Monoclinic Zr5NbB5 from first principles

This crystal was modelled from Zr5NbC5 (C2/m) by replacing C by B.

How was it computed?
r2SCAN: meta-GGA DFT, gave the structure
HSE06: hybrid DFT, relaxed for itself
PBEsol: plane-wave DFT, relaxed for itself
MACE-MPA-0: machine-learned potential, relaxed for itself

Computing times, on virtual CPUs of a shared AMD EPYC server
Method | k-points | One run
r2SCAN | 8×8×5 | 1.9 min on 1 CPU
PBEsol | 8×8×5 | 72 s on 1 CPU
r2SCAN+SOC | 8×8×5 | 3.8 min on 6 CPUs
HSE06 | 8×8×5 | 77 s on 8 CPUs
HSE03 | 8×8×5 | 61 s on 8 CPUs
MACE-MPA-0 | n/a | under 1 s on 1 CPU
One run is the wall time to compute the 11-atom cell from scratch, at fixed geometry with those k-points, plus any analysis of its bands, orbitals and charges, which differs between methods.

HSE06 tends to make a metal's bands too wide and its moments too large, so a GGA is often nearer to measurement. The density of states is a broadened average over interpolated bands, and can be 20% or more from the value at the Fermi level itself.

Where are the atoms?
The crystal is monoclinic (C2/m). Its primitive cell in extended XYZ format, in Å:
11
Lattice="-1.6833 -2.4139 -5.1727 -1.6833 2.4139 -5.1727 6.7592 0 -0.0028" pbc="T T T"
B 1.696 0 -5.174
B 5.046 0 -1.679
B -1.653 0 -8.669
B 1.715 0 -1.629
B 1.678 0 -8.719
Zr 0 0 0
Zr 0.03 0 -3.408
Zr 3.363 0 -6.94
Zr 3.355 0 -3.425
Zr 0.038 0 -6.923
Nb 3.38 0 -0.001

What is known of its stability?
At 0 K, MACE-MPA-0 finds no imaginary vibration at the zone centre.

What does the calculation predict?
Property | r2SCAN | HSE06 | PBEsol | MACE-MPA-0
Formation energy (eV/atom) | −0.506 | −0.515 | −0.453 | −0.434
Volume per atom (Å³) | 15.35 | 15.15 | 14.92 | 15.37
Bulk modulus (GPa) | n/a | n/a | n/a | 150
Density of states within 0.4 eV of E_F (states/eV per atom) | 0.47 | 0.36 | 0.51 | n/a

It has no band gap in r2SCAN, and the states at the Fermi level are mainly Zr d and B p. It has none in HSE06 or HSE03 either.